Relaxed structures: KLaSTe

In KLaSTe, every K atom was replaced by Rb, Cs or Tl. Each began in the structure of KLaSTe, and the atoms and the lattice relaxed within its symmetry.

KLaSTe (R3m), relaxed in r2SCAN (VASP):
{"group": "R3m", "cell": {"a": 4.48, "c": 23.361}, "sites": [["K", "3a", 0, 0, 0.9997], ["La", "3a", 0, 0, 0.5147], ["S", "3a", 0, 0, 0.2414], ["Te", "3a", 0, 0, 0.7657]]}

KLaSTe (R3m), relaxed in PBEsol (VASP):
{"group": "R3m", "cell": {"a": 4.419, "c": 23.113}, "sites": [["K", "3a", 0, 0, 0.0002], ["La", "3a", 0, 0, 0.485], ["S", "3a", 0, 0, 0.759], ["Te", "3a", 0, 0, 0.2342]]}

KLaSTe (R3m), relaxed in vdW-DF3-opt2 (Quantum ESPRESSO):
{"group": "R3m", "cell": {"a": 4.439, "c": 23.066}, "sites": [["K", "3a", 0, 0, 0.0008], ["La", "3a", 0, 0, 0.485], ["S", "3a", 0, 0, 0.7575], ["Te", "3a", 0, 0, 0.2352]]}

KLaSTe (R3m), relaxed in WC (SIESTA):
{"group": "R3m", "cell": {"a": 4.428, "c": 23.192}, "sites": [["K", "3a", 0, 0, 0.0005], ["La", "3a", 0, 0, 0.4852], ["S", "3a", 0, 0, 0.7582], ["Te", "3a", 0, 0, 0.2346]]}

RbLaSTe (R3m), relaxed in PBEsol (VASP):
{"group": "R3m", "cell": {"a": 4.442, "c": 24.049}, "sites": [["La", "3a", 0, 0, 0.4854], ["Rb", "3a", 0, 0, 0], ["S", "3a", 0, 0, 0.7622], ["Te", "3a", 0, 0, 0.2309]]}

RbLaSTe (R3m), relaxed in vdW-DF3-opt2 (Quantum ESPRESSO):
{"group": "R3m", "cell": {"a": 4.466, "c": 24.114}, "sites": [["La", "3a", 0, 0, 0.4854], ["Rb", "3a", 0, 0, 0.0005], ["S", "3a", 0, 0, 0.761], ["Te", "3a", 0, 0, 0.2316]]}

RbLaSTe (R3m), relaxed in WC (SIESTA):
{"group": "R3m", "cell": {"a": 4.453, "c": 24.112}, "sites": [["La", "3a", 0, 0, 0.5144], ["Rb", "3a", 0, 0, 0.9997], ["S", "3a", 0, 0, 0.2386], ["Te", "3a", 0, 0, 0.7688]]}

CsLaSTe (R3m), relaxed in r2SCAN (VASP):
{"group": "R3m", "cell": {"a": 4.527, "c": 25.648}, "sites": [["Cs", "3a", 0, 0, 0.9997], ["La", "3a", 0, 0, 0.4861], ["S", "3a", 0, 0, 0.7657], ["Te", "3a", 0, 0, 0.227]]}

CsLaSTe (R3m), relaxed in vdW-DF3-opt2 (Quantum ESPRESSO):
{"group": "R3m", "cell": {"a": 4.482, "c": 25.35}, "sites": [["Cs", "3a", 0, 0, 0], ["La", "3a", 0, 0, 0.5141], ["S", "3a", 0, 0, 0.2353], ["Te", "3a", 0, 0, 0.7721]]}

CsLaSTe (R3m), relaxed in WC (SIESTA):
{"group": "R3m", "cell": {"a": 4.472, "c": 25.15}, "sites": [["Cs", "3a", 0, 0, 0], ["La", "3a", 0, 0, 0.486], ["S", "3a", 0, 0, 0.7645], ["Te", "3a", 0, 0, 0.2281]]}

TlLaSTe (R3m), relaxed in PBEsol (VASP):
{"group": "R3m", "cell": {"a": 4.404, "c": 22.798}, "sites": [["La", "3a", 0, 0, 0.484], ["S", "3a", 0, 0, 0.7614], ["Te", "3a", 0, 0, 0.2376], ["Tl", "3a", 0, 0, 0.9955]]}

TlLaSTe (R3m), relaxed in vdW-DF3-opt2 (Quantum ESPRESSO):
{"group": "R3m", "cell": {"a": 4.434, "c": 23.057}, "sites": [["La", "3a", 0, 0, 0.4841], ["S", "3a", 0, 0, 0.7609], ["Te", "3a", 0, 0, 0.2371], ["Tl", "3a", 0, 0, 0.9964]]}

TlLaSTe (R3m), relaxed in WC (SIESTA):
{"group": "R3m", "cell": {"a": 4.416, "c": 22.815}, "sites": [["La", "3a", 0, 0, 0.4842], ["S", "3a", 0, 0, 0.7596], ["Te", "3a", 0, 0, 0.2374], ["Tl", "3a", 0, 0, 0.9974]]}

TlLaSTe (R3m), held on the lattice of KLaSTe, relaxed in r2SCAN (VASP):
{"group": "R3m", "cell": {"a": 4.48, "c": 23.364}, "sites": [["La", "3a", 0, 0, 0.4844], ["S", "3a", 0, 0, 0.7631], ["Te", "3a", 0, 0, 0.2368], ["Tl", "3a", 0, 0, 0.9943]]}

TlLaSTe (R3m), held on the lattice of KLaSTe, relaxed in PBEsol (VASP):
{"group": "R3m", "cell": {"a": 4.419, "c": 23.113}, "sites": [["La", "3a", 0, 0, 0.4842], ["S", "3a", 0, 0, 0.7627], ["Te", "3a", 0, 0, 0.2372], ["Tl", "3a", 0, 0, 0.9943]]}

TlLaSTe (R3m), held on the lattice of KLaSTe, relaxed in vdW-DF3-opt2 (Quantum ESPRESSO):
{"group": "R3m", "cell": {"a": 4.439, "c": 23.067}, "sites": [["La", "3a", 0, 0, 0.4841], ["S", "3a", 0, 0, 0.761], ["Te", "3a", 0, 0, 0.2371], ["Tl", "3a", 0, 0, 0.9963]]}

TlLaSTe (R3m), held on the lattice of KLaSTe, relaxed in WC (SIESTA):
{"group": "R3m", "cell": {"a": 4.428, "c": 23.191}, "sites": [["La", "3a", 0, 0, 0.4845], ["S", "3a", 0, 0, 0.7606], ["Te", "3a", 0, 0, 0.2369], ["Tl", "3a", 0, 0, 0.9965]]}
